Relaxed structures: GeSiO4

Superlattices of GeSiO4 and GeSnO4 were built with (010) interfaces. Each has n planes of Si and then n of Sn, and n was varied. Indices refer to the conventional cell of the ordered crystal (P21). On the tetragonal axes of the simpler crystal in which Si and Ge aren't told apart, (010) is of the type {100}. Each stands free: its atoms and lattice relaxed, so the two kinds of layer share one in-plane lattice. The two pure crystals are given unstrained, in the same structure.

Ge2SnSiO8 (P1), 2 + 2 superlattice, relaxed in PBEsol:
24
Lattice="0.0125 -5.0051 0.0105 -7.3449 -0.0124 0.0137 0.0197 0.0213 -10.2232" pbc="T T T"
O -6.613 -2.547 -9.645
Ge -2.879 -4.516 -9.357
O -2.672 -2.774 -9.276
O -1.294 -0.124 -8.959
Sn -0.928 -2.046 -8.776
O -4.213 -0.065 -8.359
O -0.622 -2.369 -6.891
Ge -4.374 -0.402 -6.64
O -4.593 -2.132 -6.397
O -5.919 -4.774 -6.114
Sn -6.347 -2.865 -5.938
O -2.9 -4.869 -5.808
Ge -2.666 -4.726 -4.068
O -6.91 -2.64 -4.1
O -2.25 -3.069 -3.707
O -1.306 -0.655 -3.542
O -4.25 -0.108 -3.398
Si -0.916 -2.223 -3.314
O -0.499 -2.435 -1.743
Ge -4.698 -0.342 -1.715
O -5.132 -2.025 -1.561
O -6.105 -4.429 -1.266
Si -6.427 -2.847 -1.015
O -3.241 -4.973 -0.799

GeSnO4 (P21/m), relaxed in PBEsol:
{"group": "P2_1/m", "cell": {"a": 3.877, "b": 3.868, "c": 9.744, "beta": 90.37}, "sites": [["Ge", "2e", 0.0001, 0.75, 0.612], ["O", "2e", 0.0014, 0.25, 0.5776], ["O", "2e", 0.0036, 0.75, 0.804], ["O", "2e", 0.4848, 0.75, 0.0789], ["O", "2e", 0.4988, 0.25, 0.3516], ["Sn", "2e", 0.4962, 0.25, 0.1385]]}
